Relaxed structures: Ga6AlAs7

One point defect at a time was put into Ga6AlAs7: Al-on-Ga antisite (site 1 of 6); Ga vacancy (site 2 of 6); As vacancy (site 6 of 7). The perfect cell has 42 atoms. Its lattice was held, and the atoms relaxed.

Ga6AlAs7 (Cm), relaxed in PBEsol (VASP):
{"group": "Cm", "cell": {"a": 6.94, "b": 4.007, "c": 22.996, "beta": 95.77}, "sites": [["Al", "2a", 0.4285, 0, 0.2855], ["As", "2a", 0.0356, 0, 0.1069], ["As", "2a", 0.1072, 0.5, 0.8214], ["As", "2a", 0.179, 0, 0.536], ["As", "2a", 0.25, 0.5, 0.2499], ["As", "2a", 0.3214, 0, 0.9642], ["As", "2a", 0.3926, 0.5, 0.6787], ["As", "2a", 0.4642, 0, 0.393], ["Ga", "2a", 0.0711, 0.5, 0.7143], ["Ga", "2a", 0.1428, 0, 0.429], ["Ga", "2a", 0.2142, 0.5, 0.1426], ["Ga", "2a", 0.2858, 0, 0.857], ["Ga", "2a", 0.3576, 0.5, 0.5716], ["Ga", "2a", 0.5, 0.5, 0.9998]]}

A neutral Al-on-Ga antisite (site 1 of 6) in Ga6AlAs7 (Cm), 42-atom cell, relaxed in PBEsol (VASP):
42
Lattice="3.4698 -6.0098 0 -3.4698 -6.0098 0 2.3132 0 -22.8793" pbc="T T T"
Ga 2.313 -8.013 -22.874
Ga 2.313 -4.007 -22.874
Al 2.313 0 -22.875
As 0.001 -8.016 -22.059
As 3.466 -6.01 -22.059
As 0.001 -4.004 -22.059
Ga 0.001 -8.015 -19.607
Ga 3.467 -6.01 -19.607
Ga 0.001 -4.004 -19.607
As 1.157 -10.017 -18.792
As 1.155 -6.01 -18.792
As 1.157 -2.002 -18.792
Ga 1.158 -10.017 -16.342
Ga 1.157 -6.01 -16.342
Ga 1.158 -2.003 -16.342
As 2.314 -8.013 -15.527
As -1.156 -6.01 -15.526
As 2.314 -4.007 -15.527
Ga 2.312 -8.013 -13.077
Ga -1.158 -6.01 -13.076
Ga 2.312 -4.007 -13.077
As -0.001 -8.013 -12.262
As 3.469 -6.01 -12.262
As -0.001 -4.007 -12.262
Ga 0.001 -8.013 -9.814
Ga 3.471 -6.01 -9.814
Ga 0.001 -4.007 -9.814
As 1.157 -10.017 -8.993
As 1.157 -6.01 -8.993
As 1.157 -2.003 -8.993
Al 1.156 -10.017 -6.534
Al 1.157 -6.01 -6.534
Al 1.156 -2.003 -6.534
As 2.313 -8.014 -5.72
As -1.156 -6.01 -5.72
As 2.313 -4.006 -5.72
Ga 2.313 -8.013 -3.266
Ga -1.156 -6.01 -3.266
Ga 2.313 -4.006 -3.266
As 3.47 -6.01 -2.45
As 0 -8.013 -2.446
As 0 -4.007 -2.446

A neutral Ga vacancy (site 2 of 6) in Ga6AlAs7 (Cm), 42-atom cell, relaxed in PBEsol (VASP):
41
Lattice="3.4698 -6.0098 0 -3.4698 -6.0098 0 2.3132 0 -22.8793" pbc="T T T"
As 0 -8.015 -22.134
As 3.472 -6.01 -22.134
As 0 -4.005 -22.134
Ga -0.008 -8.02 -19.67
Ga 3.474 -6.01 -19.67
Ga -0.008 -4 -19.67
As 1.153 -10.017 -18.825
As 1.153 -6.01 -18.843
As 1.153 -2.003 -18.825
Ga 1.156 -10.017 -16.359
Ga 1.154 -6.01 -16.371
Ga 1.156 -2.003 -16.359
As 2.311 -8.011 -15.531
As -1.156 -6.01 -15.524
As 2.311 -4.008 -15.531
Ga 2.31 -8.012 -13.06
Ga 2.31 -4.008 -13.06
Ga -1.159 -6.01 -13.049
As -0.001 -8.017 -12.228
As 3.463 -6.01 -12.227
As -0.001 -4.003 -12.228
Ga 0.003 -8.015 -9.751
Ga 3.47 -6.01 -9.75
Ga 0.003 -4.004 -9.751
As 1.165 -10.026 -8.923
As 1.146 -6.01 -8.924
As 1.165 -1.993 -8.923
Al 1.196 -10.083 -6.423
Al 1.08 -6.01 -6.422
Al 1.196 -1.937 -6.423
As 2.314 -8.013 -5.695
As 2.314 -4.007 -5.695
As -1.156 -6.01 -5.398
Ga 2.317 -8.012 -3.223
Ga 2.317 -4.008 -3.223
As -0.119 -7.803 -2.573
As 3.719 -6.01 -2.571
As -0.119 -4.217 -2.573
Ga -0.006 -8 -0.124
Ga -3.454 -6.01 -0.121
Ga -0.006 -4.019 -0.124

A neutral As vacancy (site 6 of 7) in Ga6AlAs7 (Cm), 42-atom cell, relaxed in PBEsol (VASP):
41
Lattice="3.4698 -6.0098 0 -3.4698 -6.0098 0 2.3132 0 -22.8793" pbc="T T T"
Ga 2.443 -8.013 -22.82
Ga -1.109 -5.948 -22.745
Ga 2.361 -4.068 -22.745
As 0.06 -8.013 -22.083
As 3.557 -6.06 -21.84
As 0.087 -3.957 -21.84
Ga 0.382 -8.013 -19.699
Ga 3.68 -6.337 -19.296
Ga 0.21 -3.68 -19.296
As 1.229 -10.093 -18.777
As 1.229 -5.933 -18.777
Ga 0.934 -2.003 -16.856
Ga 1.026 -10.004 -16.353
Ga 1.026 -6.023 -16.353
As -1.331 -6.085 -15.684
As 2.139 -3.931 -15.684
As 2.24 -8.013 -15.614
Ga -1.255 -6.054 -13.202
Ga 2.215 -3.963 -13.202
Ga 2.283 -8.013 -13.15
As -0.05 -8.013 -12.34
As 3.388 -5.979 -12.344
As -0.081 -4.038 -12.344
Ga -0.038 -8.013 -9.868
Ga 3.424 -5.998 -9.87
Ga -0.046 -4.019 -9.87
As 1.119 -10.013 -9.011
As 1.119 -6.013 -9.011
As 1.115 -2.003 -9.041
Al 1.151 -2.003 -6.552
Al 1.155 -10.013 -6.528
Al 1.155 -6.014 -6.528
As 2.322 -8.013 -5.681
As -1.159 -6.013 -5.699
As 2.311 -4.003 -5.699
Ga 2.357 -8.013 -3.196
Ga -1.135 -6.005 -3.221
Ga 2.335 -4.011 -3.221
As 0.034 -8.013 -2.402
As 3.503 -5.991 -2.354
As 0.034 -4.026 -2.354
